Relaxed structures: MoNCl3

Sheets with different numbers of (100) layers were taken from layered MoNCl3, stacked as in the bulk. Each sheet stands free in vacuum, and its atoms and in-plane lattice relaxed.

MoNCl3 (P-1), relaxed in r2SCAN+rVV10:
{"group": "P-1", "cell": {"a": 7.737, "b": 8.115, "c": 9.104, "alpha": 98.77, "beta": 107.53, "gamma": 110.3}, "sites": [["Cl", "2i", 0.0797, 0.2371, 0.0561], ["Cl", "2i", 0.1926, 0.6516, 0.4825], ["Cl", "2i", 0.2264, 0.5828, 0.8603], ["Cl", "2i", 0.3157, 0.0363, 0.296], ["Cl", "2i", 0.3237, 0.0456, 0.8836], ["Cl", "2i", 0.4511, 0.4024, 0.6613], ["Mo", "2i", 0.0169, 0.0608, 0.2281], ["Mo", "2i", 0.134, 0.361, 0.6325], ["N", "2i", 0.0633, 0.1723, 0.692], ["N", "2i", 0.0657, 0.2177, 0.3943]]}

MoNCl3 (P-1), relaxed in rVV10:
{"group": "P-1", "cell": {"a": 7.67, "b": 8.186, "c": 9.174, "alpha": 99.05, "beta": 107.42, "gamma": 110.36}, "sites": [["Cl", "2i", 0.0832, 0.2396, 0.058], ["Cl", "2i", 0.1964, 0.6524, 0.4824], ["Cl", "2i", 0.2293, 0.5853, 0.8641], ["Cl", "2i", 0.3231, 0.0349, 0.294], ["Cl", "2i", 0.3286, 0.044, 0.8825], ["Cl", "2i", 0.463, 0.4061, 0.6677], ["Mo", "2i", 0.0193, 0.0609, 0.229], ["Mo", "2i", 0.1378, 0.3628, 0.635], ["N", "2i", 0.0643, 0.1729, 0.6941], ["N", "2i", 0.0709, 0.219, 0.3974]]}

A sheet of MoNCl3 (P-1), 1 layer, relaxed in r2SCAN+rVV10:
20
Lattice="9.1149 0.0428 0 -1.2413 8.0459 0 0 0 19.1524" pbc="T T F"
Cl 3.558 6.222 6.591
Cl 1.779 0.595 7.329
Cl 7.166 0.647 7.507
Cl 1.365 4.069 7.973
Cl 4.809 3.456 8.293
Mo 2.904 5.578 8.677
Cl 7.832 6.408 9.088
N 1.931 6.867 9.102
N 4.702 6.525 9.252
Mo 5.912 7.639 9.543
Mo 1.961 0.45 9.609
N 3.172 1.563 9.9
N 5.942 1.221 10.051
Cl 0.042 1.68 10.064
Mo 4.969 2.511 10.475
Cl 3.064 4.633 10.859
Cl 6.508 4.02 11.179
Cl 0.708 7.441 11.646
Cl 6.094 7.493 11.823
Cl 4.315 1.867 12.561

A sheet of MoNCl3 (P-1), 1 layer, relaxed in rVV10:
20
Lattice="9.1875 0.032 0 -1.2609 8.106 0 0 0 19.1524" pbc="T T F"
Cl 3.568 6.271 6.553
Cl 1.768 0.613 7.304
Cl 7.236 0.63 7.474
Cl 1.364 4.081 7.944
Cl 4.868 3.486 8.28
Mo 2.912 5.612 8.663
Cl 7.881 6.422 9.083
N 1.918 6.915 9.094
N 4.716 6.563 9.25
Mo 5.95 7.685 9.543
Mo 1.976 0.453 9.609
N 3.211 1.575 9.902
N 6.008 1.223 10.059
Cl 0.045 1.716 10.069
Mo 5.015 2.526 10.489
Cl 3.058 4.652 10.873
Cl 6.563 4.057 11.209
Cl 0.691 7.508 11.678
Cl 6.158 7.525 11.848
Cl 4.359 1.866 12.6

A sheet of MoNCl3 (P-1), 2 layers, relaxed in r2SCAN+rVV10:
40
Lattice="9.1169 0.0332 0 -1.2499 8.0372 0 0 0 25.7965" pbc="T T F"
Cl 3.491 6.211 6.528
Cl 1.801 0.622 7.342
Cl 7.227 0.66 7.436
Cl 1.332 4.064 7.989
Cl 4.776 3.436 8.227
Mo 2.895 5.572 8.634
Cl 7.849 6.397 9.063
N 4.712 6.513 9.144
N 1.938 6.865 9.086
Mo 5.918 7.623 9.462
Mo 1.978 0.449 9.623
N 3.185 1.565 9.919
N 5.96 1.218 9.959
Cl 0.049 1.662 10.084
Mo 5.005 2.51 10.414
Cl 3.127 4.651 10.818
Cl 6.569 4.009 11.073
Cl 0.725 7.402 11.645
Cl 5.998 7.465 11.748
Cl 4.452 1.858 12.531
Cl 1.121 3.152 13.266
Cl 7.441 5.614 14.049
Cl 3.598 5.645 14.152
Cl 8.12 1.033 14.724
Cl 2.446 0.358 14.978
Mo 0.567 2.5 15.382
Cl 5.523 3.347 15.713
N -0.388 3.791 15.838
N 2.388 3.444 15.878
Mo 3.595 4.561 16.174
Mo 7.522 5.457 16.335
N 2.385 6.181 16.71
N -0.389 6.533 16.652
Cl 5.59 6.683 16.733
Mo 1.428 7.474 17.163
Cl 0.796 1.574 17.57
Cl 4.241 0.946 17.808
Cl 7.463 4.383 18.36
Cl 3.772 4.388 18.454
Cl 0.832 6.835 19.268

A sheet of MoNCl3 (P-1), 2 layers, relaxed in rVV10:
40
Lattice="9.1878 0.0177 0 -1.2736 8.1023 0 0 0 25.7965" pbc="T T F"
Cl 3.465 6.237 6.506
Cl 1.774 0.637 7.364
Cl 7.304 0.643 7.435
Cl 1.299 4.065 8.013
Cl 4.809 3.448 8.237
Mo 2.883 5.597 8.643
Cl 7.882 6.402 9.099
N 4.71 6.545 9.149
N 1.912 6.907 9.106
Mo 5.936 7.662 9.485
Mo 1.982 0.435 9.667
N 6.011 1.209 9.987
N 3.21 1.564 9.968
Cl 0.041 1.673 10.152
Mo 5.042 2.516 10.455
Cl 3.126 4.674 10.858
Cl 6.628 4.031 11.117
Cl 0.706 7.433 11.709
Cl 5.998 7.483 11.799
Cl 4.506 1.854 12.604
Cl 1.102 3.185 13.193
Cl 7.523 5.676 13.998
Cl 3.627 5.709 14.088
Cl 8.167 1.025 14.679
Cl 2.481 0.365 14.939
Mo 0.565 2.523 15.341
Cl 5.567 3.366 15.644
N 2.398 3.475 15.828
N -0.404 3.83 15.809
Mo 3.625 4.604 16.129
Mo 7.585 5.497 16.312
N -0.376 6.597 16.648
N 2.422 6.234 16.69
Cl 5.64 6.757 16.697
Mo 1.451 7.544 17.153
Cl 0.798 1.591 17.559
Cl 4.308 0.974 17.784
Cl 3.833 4.401 18.432
Cl 7.492 4.414 18.362
Cl 0.868 6.904 19.291
